Relaxed structures: In4TeSeS2

Sheets with different numbers of (100) layers were taken from layered In4TeSeS2, stacked as in the bulk. Indices refer to the conventional cell of the ordered crystal (Cm). Each sheet stands free in vacuum, and its atoms and in-plane lattice relaxed.

A sheet of In4TeSeS2 (Cm), 2 layers, relaxed in PBE+D3(BJ):
16
Lattice="6.9445 0 0 0 4.0301 0 0 0 26.9783" pbc="T T F"
Se 6.836 0 6.471
S 3.344 2.015 6.621
In 5.638 2.015 7.738
In 2.235 0 7.762
In 5.598 2.015 10.525
In 2.257 0 10.564
S 3.35 2.015 11.696
Te 6.817 0 12.065
Se 5.509 2.015 14.9
S 2.062 0 15.04
In 4.341 0 16.188
In 0.926 2.015 16.155
In 4.314 0 18.975
In 0.934 2.015 18.958
S 2.036 0 20.08
Te 5.524 2.015 20.528

A sheet of In4TeSeS2 (Cm), 3 layers, relaxed in PBE+D3(BJ):
24
Lattice="6.9514 0 0 0 4.0311 0 0 0 35.3894" pbc="T T F"
Se 6.841 0 6.485
S 3.344 2.016 6.635
In 5.64 2.016 7.75
In 2.235 0 7.775
In 5.598 2.016 10.536
In 2.256 0 10.578
S 3.349 2.016 11.71
Te 6.819 0 12.074
Se 5.527 2.016 14.913
S 2.062 0 15.024
In 4.335 0 16.176
In 0.944 2.016 16.158
In 4.293 0 18.956
In 0.961 2.016 18.963
S 2.039 0 20.111
Te 5.532 2.016 20.477
Se 4.213 0 23.3
S 0.763 2.016 23.44
In 6.576 0 24.553
In 3.042 2.016 24.587
In 6.583 0 27.356
In 3.014 2.016 27.374
S 0.735 2.016 28.477
Te 4.227 0 28.925
